Relaxed structures: TaCuZn2

In TaCuZn2, every Cu atom was replaced by Rh, Ag or Pt. Each began in the structure of TaCuZn2, and the atoms and the lattice relaxed within its symmetry.

TaCuZn2 (P4mm), relaxed in LDA (VASP):
{"group": "P4mm", "cell": {"a": 2.78, "c": 7.055}, "sites": [["Cu", "1b", 0.5, 0.5, 0.2631], ["Ta", "1a", 0, 0, 0.9997], ["Zn", "1a", 0, 0, 0.4792], ["Zn", "1b", 0.5, 0.5, 0.7226]]}

TaCuZn2 (P4mm), relaxed in vdW-DF2 (VASP):
{"group": "P4mm", "cell": {"a": 2.904, "c": 7.664}, "sites": [["Cu", "1b", 0.5, 0.5, 0.2534], ["Ta", "1a", 0, 0, 0.0006], ["Zn", "1a", 0, 0, 0.4751], ["Zn", "1b", 0.5, 0.5, 0.7356]]}

TaRhZn2 (P4mm), relaxed in LDA (VASP):
{"group": "P4mm", "cell": {"a": 2.951, "c": 6.529}, "sites": [["Rh", "1b", 0.5, 0.5, 0.2512], ["Ta", "1a", 0, 0, 0.003], ["Zn", "1a", 0, 0, 0.4905], ["Zn", "1b", 0.5, 0.5, 0.7201]]}

TaRhZn2 (P4mm), relaxed in vdW-DF2 (VASP):
{"group": "P4mm", "cell": {"a": 3.081, "c": 7.028}, "sites": [["Rh", "1b", 0.5, 0.5, 0.2419], ["Ta", "1a", 0, 0, 0.0053], ["Zn", "1a", 0, 0, 0.4823], ["Zn", "1b", 0.5, 0.5, 0.7353]]}

TaRhZn2 (P4mm), relaxed in r2SCAN+SOC (our DFT code):
{"group": "P4mm", "cell": {"a": 2.988, "c": 6.615}, "sites": [["Rh", "1b", 0.5, 0.5, 0.2492], ["Ta", "1a", 0, 0, 0.0039], ["Zn", "1a", 0, 0, 0.4893], ["Zn", "1b", 0.5, 0.5, 0.7224]]}

TaRhZn2 (P4mm), relaxed in HSE12 (our DFT code):
{"group": "P4mm", "cell": {"a": 2.993, "c": 6.692}, "sites": [["Rh", "1b", 0.5, 0.5, 0.2456], ["Ta", "1a", 0, 0, 0.0074], ["Zn", "1a", 0, 0, 0.4832], ["Zn", "1b", 0.5, 0.5, 0.7285]]}

TaRhZn2 (P4mm), relaxed in HSE06 (our DFT code):
{"group": "P4mm", "cell": {"a": 2.994, "c": 6.702}, "sites": [["Rh", "1b", 0.5, 0.5, 0.2458], ["Ta", "1a", 0, 0, 0.0072], ["Zn", "1a", 0, 0, 0.4837], ["Zn", "1b", 0.5, 0.5, 0.728]]}

TaAgZn2 (P4mm), relaxed in PBEsol (our DFT code):
{"group": "P4mm", "cell": {"a": 2.851, "c": 7.516}, "sites": [["Ag", "1b", 0.5, 0.5, 0.2596], ["Ta", "1a", 0, 0, 0.9758], ["Zn", "1a", 0, 0, 0.5031], ["Zn", "1b", 0.5, 0.5, 0.7263]]}

TaAgZn2 (P4mm), relaxed in LDA (VASP):
{"group": "P4mm", "cell": {"a": 2.829, "c": 7.424}, "sites": [["Ag", "1b", 0.5, 0.5, 0.2607], ["Ta", "1a", 0, 0, 0.9758], ["Zn", "1a", 0, 0, 0.5034], ["Zn", "1b", 0.5, 0.5, 0.7248]]}

TaAgZn2 (P4mm), relaxed in vdW-DF2 (VASP):
{"group": "P4mm", "cell": {"a": 2.96, "c": 8.11}, "sites": [["Ag", "1b", 0.5, 0.5, 0.251], ["Ta", "1a", 0, 0, 0.9757], ["Zn", "1a", 0, 0, 0.5008], ["Zn", "1b", 0.5, 0.5, 0.7373]]}

TaAgZn2 (P4mm), relaxed in r2SCAN+SOC (our DFT code):
{"group": "P4mm", "cell": {"a": 2.865, "c": 7.585}, "sites": [["Ag", "1b", 0.5, 0.5, 0.2601], ["Ta", "1a", 0, 0, 0.9745], ["Zn", "1a", 0, 0, 0.5039], ["Zn", "1b", 0.5, 0.5, 0.7261]]}

TaAgZn2 (P4mm), relaxed in HSE12 (our DFT code):
{"group": "P4mm", "cell": {"a": 2.88, "c": 7.689}, "sites": [["Ag", "1b", 0.5, 0.5, 0.2581], ["Ta", "1a", 0, 0, 0.9757], ["Zn", "1a", 0, 0, 0.5005], ["Zn", "1b", 0.5, 0.5, 0.7305]]}

TaAgZn2 (P4mm), relaxed in HSE06 (our DFT code):
{"group": "P4mm", "cell": {"a": 2.882, "c": 7.688}, "sites": [["Ag", "1b", 0.5, 0.5, 0.2577], ["Ta", "1a", 0, 0, 0.976], ["Zn", "1a", 0, 0, 0.5006], ["Zn", "1b", 0.5, 0.5, 0.7305]]}

TaPtZn2 (P4mm), relaxed in LDA (VASP):
{"group": "P4mm", "cell": {"a": 2.825, "c": 7.227}, "sites": [["Pt", "1b", 0.5, 0.5, 0.2556], ["Ta", "1a", 0, 0, 0.9859], ["Zn", "1a", 0, 0, 0.4976], ["Zn", "1b", 0.5, 0.5, 0.7256]]}

TaPtZn2 (P4mm), relaxed in vdW-DF2 (VASP):
{"group": "P4mm", "cell": {"a": 2.954, "c": 7.778}, "sites": [["Pt", "1b", 0.5, 0.5, 0.2463], ["Ta", "1a", 0, 0, 0.989], ["Zn", "1a", 0, 0, 0.4913], ["Zn", "1b", 0.5, 0.5, 0.7381]]}

TaPtZn2 (P4mm), relaxed in r2SCAN+SOC (our DFT code):
{"group": "P4mm", "cell": {"a": 2.86, "c": 7.306}, "sites": [["Pt", "1b", 0.5, 0.5, 0.2551], ["Ta", "1a", 0, 0, 0.9869], ["Zn", "1a", 0, 0, 0.4958], ["Zn", "1b", 0.5, 0.5, 0.7269]]}

TaPtZn2 (P4mm), relaxed in HSE12 (our DFT code):
{"group": "P4mm", "cell": {"a": 2.856, "c": 7.449}, "sites": [["Pt", "1b", 0.5, 0.5, 0.2527], ["Ta", "1a", 0, 0, 0.9893], ["Zn", "1a", 0, 0, 0.4897], ["Zn", "1b", 0.5, 0.5, 0.7329]]}

TaPtZn2 (P4mm), relaxed in HSE06 (our DFT code):
{"group": "P4mm", "cell": {"a": 2.858, "c": 7.453}, "sites": [["Pt", "1b", 0.5, 0.5, 0.2523], ["Ta", "1a", 0, 0, 0.9894], ["Zn", "1a", 0, 0, 0.4902], ["Zn", "1b", 0.5, 0.5, 0.7328]]}

TaAgZn2 (P4mm), held on the lattice of TaCuZn2, relaxed in r2SCAN (our DFT code):
{"group": "P4mm", "cell": {"a": 2.819, "c": 7.152}, "sites": [["Ag", "1b", 0.5, 0.5, 0.2648], ["Ta", "1a", 0, 0, 0.974], ["Zn", "1a", 0, 0, 0.5063], ["Zn", "1b", 0.5, 0.5, 0.7196]]}

TaAgZn2 (P4mm), held on the lattice of TaCuZn2, relaxed in PBEsol (our DFT code):
{"group": "P4mm", "cell": {"a": 2.803, "c": 7.134}, "sites": [["Ag", "1b", 0.5, 0.5, 0.2637], ["Ta", "1a", 0, 0, 0.975], ["Zn", "1a", 0, 0, 0.5055], ["Zn", "1b", 0.5, 0.5, 0.7204]]}

TaAgZn2 (P4mm), held on the lattice of TaCuZn2, relaxed in LDA (VASP):
{"group": "P4mm", "cell": {"a": 2.78, "c": 7.055}, "sites": [["Ag", "1b", 0.5, 0.5, 0.2646], ["Ta", "1a", 0, 0, 0.9751], ["Zn", "1a", 0, 0, 0.5058], ["Zn", "1b", 0.5, 0.5, 0.7192]]}

TaAgZn2 (P4mm), held on the lattice of TaCuZn2, relaxed in vdW-DF2 (VASP):
{"group": "P4mm", "cell": {"a": 2.904, "c": 7.664}, "sites": [["Ag", "1b", 0.5, 0.5, 0.2577], ["Ta", "1a", 0, 0, 0.9745], ["Zn", "1a", 0, 0, 0.5043], ["Zn", "1b", 0.5, 0.5, 0.7282]]}

TaAgZn2 (P4mm), held on the lattice of TaCuZn2, relaxed in r2SCAN+SOC (our DFT code):
{"group": "P4mm", "cell": {"a": 2.822, "c": 7.134}, "sites": [["Ag", "1b", 0.5, 0.5, 0.2648], ["Ta", "1a", 0, 0, 0.974], ["Zn", "1a", 0, 0, 0.5063], ["Zn", "1b", 0.5, 0.5, 0.7196]]}

TaAgZn2 (P4mm), held on the lattice of TaCuZn2, relaxed in HSE12 (our DFT code):
{"group": "P4mm", "cell": {"a": 2.839, "c": 7.257}, "sites": [["Ag", "1b", 0.5, 0.5, 0.2631], ["Ta", "1a", 0, 0, 0.975], ["Zn", "1a", 0, 0, 0.5034], ["Zn", "1b", 0.5, 0.5, 0.7233]]}

TaAgZn2 (P4mm), held on the lattice of TaCuZn2, relaxed in HSE06 (our DFT code):
{"group": "P4mm", "cell": {"a": 2.84, "c": 7.259}, "sites": [["Ag", "1b", 0.5, 0.5, 0.2627], ["Ta", "1a", 0, 0, 0.9752], ["Zn", "1a", 0, 0, 0.5035], ["Zn", "1b", 0.5, 0.5, 0.7233]]}
